Relaxed structures: InGa2As3

In strained InGa2As3, one As atom in 12 (next to 4 Ga) was replaced by S, Se or Te. All runs used one cell of 24 atoms, in which the atoms and the lattice normal to the strained plane relaxed.

InGa2As3 (Cm), under +0.8% of biaxial strain in the (10-10) plane ({211} on the underlying cubic axes), relaxed in PBEsol:
{"group": "Cm", "cell": {"a": 7.063, "b": 4.137, "c": 10.172, "beta": 90.25}, "sites": [["As", "2a", 0.1661, 0.5, 0.0711], ["As", "2a", 0.3325, 0, 0.4314], ["As", "2a", 0.4996, 0.5, 0.7504], ["Ga", "2a", 0.0004, 0, 0.9932], ["Ga", "2a", 0.3339, 0, 0.6729], ["In", "2a", 0.1676, 0.5, 0.3311]]}

S substituting for As (next to 4 Ga) in InGa2As3 (Cm), under +0.8% of biaxial strain in the (10-10) plane ({211} on the underlying cubic axes), 1 in 12, relaxed in PBEsol:
24
Lattice="-4.1366 -0.0219 -7.1004 -4.1366 0.0219 7.1004 4.1366 10.1713 0.031" pbc="T T T"
Ga -4.137 3.324 -4.722
As -2.078 2.511 -3.554
Ga -2.067 0.038 -3.543
In 0 6.763 -2.337
As 0 9.445 -2.338
Ga -2.043 3.32 -1.188
As -2.086 5.771 -1.154
Ga -4.137 0.062 -0.006
Ga 0 0.05 -0.002
S -4.137 2.524 0.01
As 0 2.522 0.022
In -2.054 6.833 1.205
In 2.054 6.833 1.205
As -2.066 9.487 1.212
As 2.066 9.487 1.212
Ga -4.137 3.351 2.4
As -4.137 5.809 2.359
As 0 5.8 2.382
As -2.058 2.533 3.547
Ga -2.07 0.06 3.558
In 0 6.824 4.751
As 0 9.468 4.763
Ga -2.093 3.342 5.912
As -2.051 5.793 5.946

Se substituting for As (next to 4 Ga) in InGa2As3 (Cm), under +0.8% of biaxial strain in the (10-10) plane ({211} on the underlying cubic axes), 1 in 12, relaxed in PBEsol:
24
Lattice="-4.1366 -0.0155 -7.1447 -4.1366 0.0155 7.1447 4.1366 10.1713 0.0217" pbc="T T T"
Ga -4.137 3.337 -4.757
Ga -2.059 0.04 -3.565
As -2.082 2.515 -3.577
In 0 6.796 -2.367
As 0 9.456 -2.372
Ga -1.989 3.348 -1.231
As -2.073 5.793 -1.173
Ga 0 0.045 -0.009
Se -4.137 2.536 0.007
As 0 2.52 0.024
Ga 0 10.144 0.02
In -2.06 6.816 1.206
In 2.06 6.816 1.206
As -2.078 9.468 1.219
As 2.078 9.468 1.219
As -4.137 5.81 2.385
As 0 5.801 2.394
Ga -4.137 3.364 2.477
Ga -2.078 0.055 3.579
As -2.055 2.53 3.567
In 0 6.813 4.772
As 0 9.459 4.786
Ga -2.147 3.363 5.914
As -2.063 5.809 5.971

Te substituting for As (next to 4 Ga) in InGa2As3 (Cm), under +0.8% of biaxial strain in the (10-10) plane ({211} on the underlying cubic axes), 1 in 12, relaxed in PBEsol:
24
Lattice="-4.1366 -0.0038 -7.2187 -4.1366 0.0038 7.2187 4.1366 10.1712 0.0052" pbc="T T T"
Ga -4.137 3.342 -4.82
As -2.089 2.524 -3.615
In 0 6.841 -2.416
As 0 9.474 -2.424
Ga -1.904 3.392 -1.299
As -2.058 5.829 -1.201
Ga 0 0.043 -0.023
Te -4.137 2.546 0.003
As 0 2.522 0.024
Ga 0 10.011 0.011
In -2.065 6.791 1.211
In 2.065 6.791 1.211
As -2.097 9.439 1.229
As 2.097 9.439 1.229
As -4.137 5.815 2.423
As 0 5.795 2.411
Ga -4.137 3.382 2.589
Ga -6.18 0.05 3.616
Ga -2.093 0.05 3.616
As -2.048 2.528 3.604
In 0 6.794 4.799
As 0 9.442 4.825
Ga -2.232 3.396 5.92
As -2.078 5.833 6.017
